Relaxed structures: NaAlO2

Films of NaAlO2 with (010) faces were cut to different thicknesses. Each has the bulk's composition, and bare surfaces. Indices refer to the conventional cell of the ordered crystal (Pna21). The in-plane lattice was held at the bulk's, and all atoms relaxed.

NaAlO2 (Pna21), relaxed in PBE (GPAW):
{"group": "Pna2_1", "cell": {"a": 5.482, "b": 7.066, "c": 5.295}, "sites": [["Al", "4a", 0.0616, 0.1259, 0.0003], ["Na", "4a", 0.0709, 0.6226, 0.9854], ["O", "4a", 0.0337, 0.0788, 0.3306], ["O", "4a", 0.1244, 0.6725, 0.4281]]}

The (010) surface of NaAlO2 (Pna21), 3.5 Å film, relaxed in PBE (GPAW):
8
Lattice="5.2954 0 0 0 5.4816 0 0 0 15.4494" pbc="T T F"
O 3.073 2.214 6.667
Na 0.056 2.274 6.654
O 0.929 0.223 7.138
Al 2.591 0.705 7.228
Al 5.239 4.777 8.222
O 3.577 5.259 8.312
Na 2.704 3.207 8.796
O 0.425 3.268 8.782

The (010) surface of NaAlO2 (Pna21), 7.1 Å film, relaxed in PBE (GPAW):
16
Lattice="5.2954 0 0 0 5.4816 0 0 0 18.9796" pbc="T T F"
O 3.06 2.082 6.55
Na 0.055 2.328 6.625
O 0.912 0.111 7.183
Al 2.579 0.581 7.152
O 3.558 5.228 8.324
Na 2.718 3.178 8.499
Al 0.017 5.071 8.634
O 0.399 3.349 8.927
O 0.399 0.608 10.052
Al 0.017 2.33 10.346
Na 2.718 0.437 10.48
O 3.558 2.487 10.656
O 0.912 2.851 11.797
Al 2.579 3.322 11.828
O 3.06 4.822 12.43
Na 0.055 5.069 12.354

The (010) surface of NaAlO2 (Pna21), 10.6 Å film, relaxed in PBE (GPAW):
24
Lattice="5.2954 0 0 0 5.4816 0 0 0 22.5099" pbc="T T F"
O 3.051 2.176 6.585
Na 0.048 2.427 6.635
O 0.901 0.186 7.15
Al 2.568 0.661 7.146
O 3.546 5.294 8.312
Na 2.719 3.232 8.585
Al 0.01 5.146 8.596
O 0.378 3.432 8.925
O 0.409 0.688 10.015
Al 0.011 2.41 10.345
Na 2.741 0.409 10.452
O 3.564 2.561 10.713
O 0.916 2.921 11.797
Na 0.093 5.072 12.058
Al 2.659 3.072 12.165
O 3.057 4.794 12.495
O 3.026 2.05 13.585
Al 2.658 0.336 13.914
Na 0.071 2.25 13.925
O 0.898 0.187 14.198
Al 5.216 4.82 15.364
O 3.549 5.296 15.36
Na 2.696 3.054 15.875
O 0.404 3.305 15.925
